Relaxed structures: InGa3Al2N6

In InGa3Al2N6, every In atom was replaced by Sc or Y. Each began in the structure of InGa3Al2N6, and the atoms and the lattice relaxed within its symmetry.

InGa3Al2N6 (C222), relaxed in PBEsol (VASP):
{"group": "C222", "cell": {"a": 4.543, "b": 13.6, "c": 4.534}, "sites": [["Al", "4g", 0, 0.3291, 0], ["Ga", "2a", 0, 0, 0], ["Ga", "4h", 0, 0.1699, 0.5], ["In", "2c", 0, 0.5, 0.5], ["N", "4k", 0.25, 0.25, 0.244], ["N", "8l", 0.2399, 0.0918, 0.7717]]}

ScGa3Al2N6 (C222), relaxed in PBEsol (VASP):
{"group": "C222", "cell": {"a": 4.492, "b": 13.607, "c": 4.523}, "sites": [["Al", "4g", 0, 0.3298, 0], ["Ga", "2a", 0, 0, 0], ["Ga", "4h", 0, 0.1691, 0.5], ["N", "4k", 0.25, 0.25, 0.2436], ["N", "8l", 0.2467, 0.0897, 0.7655], ["Sc", "2c", 0, 0.5, 0.5]]}

YGa3Al2N6 (C222), relaxed in PBEsol (VASP):
{"group": "C222", "cell": {"a": 4.558, "b": 13.764, "c": 4.593}, "sites": [["Al", "4g", 0, 0.3269, 0], ["Ga", "2a", 0, 0, 0], ["Ga", "4h", 0, 0.1709, 0.5], ["N", "4k", 0.25, 0.25, 0.2481], ["N", "8l", 0.2364, 0.0944, 0.7776], ["Y", "2c", 0, 0.5, 0.5]]}
